Relaxed structures: HfZr3N4

A uniaxial stress strained HfZr3N4 along [010]. Positive strain is tensile. Indices refer to the conventional cell of the ordered crystal (C2/m). On the cubic axes of the simpler crystal in which Zr and Hf aren't told apart, [010] is of the type <110>. The atoms and the rest of the lattice relaxed, so that the only stress is the imposed one.

HfZr3N4 (C2/m), +0.8% uniaxial strain along [010], relaxed in r2SCAN (VASP):
{"group": "C2/m", "cell": {"a": 10.689, "b": 3.254, "c": 5.589, "beta": 99.92}, "sites": [["Hf", "2a", 0, 0, 0], ["N", "4i", 0.1212, 0.5, 0.8807], ["N", "4i", 0.1222, 0, 0.3668], ["Zr", "2d", 0, 0.5, 0.5], ["Zr", "4i", 0.2486, 0, 0.7468]]}

HfZr3N4 (C2/m), +0.8% uniaxial strain along [010], relaxed in PBEsol (VASP):
{"group": "C2/m", "cell": {"a": 10.614, "b": 3.235, "c": 5.549, "beta": 99.9}, "sites": [["Hf", "2a", 0, 0, 0], ["N", "4i", 0.1218, 0.5, 0.8795], ["N", "4i", 0.1231, 0, 0.3687], ["Zr", "2d", 0, 0.5, 0.5], ["Zr", "4i", 0.2489, 0, 0.748]]}

HfZr3N4 (C2/m), +1.6% uniaxial strain along [010], relaxed in r2SCAN (VASP):
{"group": "C2/m", "cell": {"a": 10.658, "b": 3.28, "c": 5.58, "beta": 99.82}, "sites": [["Hf", "2a", 0, 0, 0], ["N", "4i", 0.1212, 0.5, 0.8806], ["N", "4i", 0.1223, 0, 0.367], ["Zr", "2d", 0, 0.5, 0.5], ["Zr", "4i", 0.2487, 0, 0.747]]}

HfZr3N4 (C2/m), +1.6% uniaxial strain along [010], relaxed in PBEsol (VASP):
{"group": "C2/m", "cell": {"a": 10.581, "b": 3.261, "c": 5.54, "beta": 99.78}, "sites": [["Hf", "2a", 0, 0, 0], ["N", "4i", 0.1218, 0.5, 0.8794], ["N", "4i", 0.1231, 0, 0.3688], ["Zr", "2d", 0, 0.5, 0.5], ["Zr", "4i", 0.2489, 0, 0.7481]]}

HfZr3N4 (C2/m), +2.4% uniaxial strain along [010], relaxed in r2SCAN (VASP):
{"group": "C2/m", "cell": {"a": 10.628, "b": 3.306, "c": 5.571, "beta": 99.73}, "sites": [["Hf", "2a", 0, 0, 0], ["N", "4i", 0.1212, 0.5, 0.8804], ["N", "4i", 0.1224, 0, 0.3672], ["Zr", "2d", 0, 0.5, 0.5], ["Zr", "4i", 0.2488, 0, 0.7472]]}

HfZr3N4 (C2/m), +2.4% uniaxial strain along [010], relaxed in PBEsol (VASP):
{"group": "C2/m", "cell": {"a": 10.549, "b": 3.286, "c": 5.532, "beta": 99.66}, "sites": [["Hf", "2a", 0, 0, 0], ["N", "4i", 0.1218, 0.5, 0.8794], ["N", "4i", 0.1232, 0, 0.3689], ["Zr", "2d", 0, 0.5, 0.5], ["Zr", "4i", 0.249, 0, 0.7482]]}

HfZr3N4 (C2/m), +2.4% uniaxial strain along [010], other dimensions held, relaxed in r2SCAN (VASP):
{"group": "C2/m", "cell": {"a": 10.721, "b": 3.306, "c": 5.598, "beta": 100.02}, "sites": [["Hf", "2a", 0, 0, 0], ["N", "4i", 0.121, 0.5, 0.8805], ["N", "4i", 0.1223, 0, 0.3671], ["Zr", "2d", 0, 0.5, 0.5], ["Zr", "4i", 0.2489, 0, 0.7472]]}

HfZr3N4 (C2/m), +2.4% uniaxial strain along [010], other dimensions held, relaxed in PBEsol (VASP):
{"group": "C2/m", "cell": {"a": 10.647, "b": 3.286, "c": 5.558, "beta": 100.03}, "sites": [["Hf", "2a", 0, 0, 0], ["N", "4i", 0.1217, 0.5, 0.8795], ["N", "4i", 0.1231, 0, 0.3688], ["Zr", "2d", 0, 0.5, 0.5], ["Zr", "4i", 0.249, 0, 0.7482]]}
